Computed properties of Ag3SeF2 (Immm)

The starting structure is a calculated one from the Alexandria database (agm003417513).

Our DFT code relaxed the cell in r2SCAN, with our DFT code's soft PAW datasets, plane waves to 500 eV, Gaussian smearing of 0.1 eV. A copy was also relaxed with PBEsol (our DFT code) and the machine-learned potential SevenNet-0.

Computing times, on virtual CPUs of a shared AMD EPYC server
Method | k-points | One run
r2SCAN (our DFT code) | 11×11×11 | 90 s on 1 CPU
r2SCAN (VASP) | 11×11×11 | not given
PBEsol (our DFT code) | 11×11×11 | 72 s on 1 CPU
TM (VASP) | 11×11×11 | not given
r2SCAN+SOC (our DFT code) | 11×11×11 | 1.9 min on 2 CPUs
HSE06 (our DFT code) | 10×10×10 | 44 s on 12 CPUs
HSE03+SOC (our DFT code) | 10×10×10 | 3.6 min on 16 CPUs
SevenNet-0 | n/a | under 1 s on 1 CPU
One run is the wall time to compute the 6-atom cell from scratch, at fixed geometry with those k-points, plus any analysis of its bands, orbitals and charges, which differs between methods.

The density of states is a broadened average over interpolated bands, and can be 20% or more from the value at the Fermi level itself.

The crystal is orthorhombic (Immm). Its primitive cell in fractional coordinates:
a, b, c = 3.445, 5.237, 6.394 Å; α, β, γ = 114.17°, 105.62°, 90°
F 0.3161 0.8161 0.6322
F 0.6839 0.1839 0.3678
Se 0 0.5 0
Ag 0 0 0
Ag 0.6775 0.6775 0.3551
Ag 0.3225 0.3225 0.6449

At 0 K, PBEsol finds no imaginary vibration at the zone centre, though SevenNet-0 finds a vibration that is very soft or unstable.

Formation energy (eV/atom): r2SCAN gives −0.848, PBEsol gives −0.653, SevenNet-0 gives −0.724
Volume per atom (Å³): r2SCAN gives 16.76, PBEsol gives 16.34, SevenNet-0 gives 17.33
Bulk modulus (GPa): PBEsol gives 68, SevenNet-0 gives 51
Density of states at E_F (states/eV per atom): r2SCAN gives 0.25, PBEsol gives 0.24
Shear modulus (GPa): PBEsol gives 6, SevenNet-0 gives 7
Debye temperature from elasticity (K): PBEsol gives 121, SevenNet-0 gives 128
Highest phonon at Γ (cm⁻¹): PBEsol gives 241, SevenNet-0 gives 231

It has no band gap in r2SCAN, and the states at the Fermi level are mainly Se p and Ag d. It has none in HSE06 or HSE03+SOC either.